Relaxed structures: PbSnTe2

The Sn and Pb atoms of PbSnTe2 were arranged in different patterns on the sites that they share. All patterns used one cell of 16 atoms with 8 of these sites, and the atoms and the lattice relaxed.

PbSnTe2 (P-1), C2/m order, relaxed in r2SCAN (VASP):
{"group": "P-1", "cell": {"a": 4.563, "b": 7.893, "c": 7.917, "alpha": 80.24, "beta": 89.98, "gamma": 73.3}, "sites": [["Pb", "2i", 0.3727, 0.254, 0.125], ["Sn", "2i", 0.1227, 0.7538, 0.3753], ["Te", "1a", 0, 0, 0], ["Te", "1f", 0.5, 0, 0.5], ["Te", "2i", 0.2525, 0.495, 0.7398]]}

PbSnTe2 (P-1), C2/m order, relaxed in PBEsol (GPAW):
{"group": "P-1", "cell": {"a": 4.49, "b": 7.768, "c": 7.791, "alpha": 80.22, "beta": 90.0, "gamma": 73.34}, "sites": [["Pb", "2i", 0.372, 0.2554, 0.1245], ["Sn", "2i", 0.1221, 0.7551, 0.3747], ["Te", "1a", 0, 0, 0], ["Te", "1f", 0.5, 0, 0.5], ["Te", "2i", 0.2527, 0.4948, 0.739]]}

PbSnTe2 (P2/m), relaxed in r2SCAN (VASP):
{"group": "P2/m", "cell": {"a": 4.56, "b": 4.569, "c": 6.464, "beta": 90.02}, "sites": [["Pb", "1b", 0, 0.5, 0], ["Sn", "1g", 0.5, 0, 0.5], ["Te", "1d", 0.5, 0, 0], ["Te", "1f", 0, 0.5, 0.5]]}

PbSnTe2 (P2/m), relaxed in PBEsol (GPAW):
{"group": "P2/m", "cell": {"a": 4.484, "b": 4.495, "c": 6.36, "beta": 90.07}, "sites": [["Pb", "1b", 0, 0.5, 0], ["Sn", "1g", 0.5, 0, 0.5], ["Te", "1d", 0.5, 0, 0], ["Te", "1f", 0, 0.5, 0.5]]}

PbSnTe2 (C2/m), relaxed in r2SCAN (VASP):
{"group": "C2/m", "cell": {"a": 7.902, "b": 4.563, "c": 7.914, "beta": 109.57}, "sites": [["Pb", "2c", 0, 0, 0.5], ["Sn", "2b", 0, 0.5, 0], ["Te", "4i", 0.2474, 0, 0.242]]}

PbSnTe2 (C2/m), relaxed in PBEsol (GPAW):
{"group": "C2/m", "cell": {"a": 7.776, "b": 4.491, "c": 7.792, "beta": 109.6}, "sites": [["Pb", "2c", 0, 0, 0.5], ["Sn", "2b", 0, 0.5, 0], ["Te", "4i", 0.2473, 0, 0.2419]]}
